In5P2AsSb2 (Imm2)

The starting structure is that of InSb (F-43m), with 2/5 of the Sb replaced by P and 1/5 of the Sb replaced by As in one ordered arrangement.

We optimised the atoms and lattice with plane-wave r2SCAN in our DFT code, keeping the symmetry. We then ran the hybrid HSE06 (VASP) on the result. For comparison we relaxed it with PBEsol (our DFT code).

Computing times, on virtual CPUs of a shared AMD EPYC server
Method | k-points | One run
r2SCAN (our DFT code) | 6×6×6 | 88 s on 2 CPUs
r2SCAN (VASP) | 6×6×6 | not given
PBEsol (our DFT code) | 6×6×6 | 1.7 min on 1 CPU
r2SCAN+SOC (our DFT code) | 6×6×6 | 3.3 min on 2 CPUs
HISS (our DFT code) | 4×4×4 | 91 s on 4 CPUs
HSE06 (VASP) | 3×3×3 | not given
One run is the wall time to compute the 10-atom cell from scratch, at fixed geometry with those k-points, plus any analysis of its bands, orbitals and charges, which differs between methods. Semilocal runs correct the energies, forces and stresses of HISS (our DFT code) for a coarse k-mesh, and a single run's time leaves them out.

Spin-orbit coupling is left out of the properties listed below, though the crystal holds Sb. The formation energy's elemental references include orthorhombic P.

The crystal is orthorhombic (Imm2). Its primitive cell in extended XYZ format, in Å:
10
Lattice="-4.3861 0 0 0 0 -6.1819 2.1931 -10.992 -3.091" pbc="T T T"
P -2.193 -2.034 -1.537
P 0 -8.958 -4.627
As 0 0 -4.651
In 0 -6.821 -6.029
In -2.193 -8.917 -3.215
In -2.193 0 -3.13
In 0 -2.075 -6.306
In -2.193 -4.171 -2.938
Sb 0 -4.353 -4.648
Sb -2.193 -6.639 -7.739

At 0 K, PBEsol finds no imaginary vibration at the zone centre.

Property | r2SCAN | HSE06 | PBEsol
Band gap (eV) | 0.00 | 0.21 | 0.00
Formation energy (eV/atom) | −0.297 | n/a | −0.127
Volume per atom (Å³) | 29.80 | n/a | 29.35
Bulk modulus (GPa) | n/a | n/a | 53

It has no band gap in r2SCAN. The hybrid HISS in our DFT code disagrees on the band gap, giving 0.45 eV.